Relaxed structures: ZrMoTe4

In ZrMoTe4, every Te atom was replaced by S or Se. Each began in the structure of ZrMoTe4, and the atoms and the lattice relaxed within its symmetry.

ZrMoTe4 (P2/m), unstable to distortion according to a learned potential, relaxed in rev-vdW-DF2 (VASP):
{"group": "P2/m", "cell": {"a": 6.44, "b": 3.723, "c": 6.68, "beta": 90.44}, "sites": [["Mo", "1a", 0, 0, 0], ["Te", "2m", 0.3227, 0, 0.7201], ["Te", "2n", 0.1572, 0.5, 0.2681], ["Zr", "1e", 0.5, 0.5, 0]]}

ZrMoSe4 (P2/m), unstable to distortion according to a learned potential, relaxed in rev-vdW-DF2 (VASP):
{"group": "P2/m", "cell": {"a": 6.084, "b": 3.516, "c": 6.167, "beta": 90.06}, "sites": [["Mo", "1a", 0, 0, 0], ["Se", "2m", 0.3231, 0, 0.7256], ["Se", "2n", 0.1552, 0.5, 0.266], ["Zr", "1e", 0.5, 0.5, 0]]}
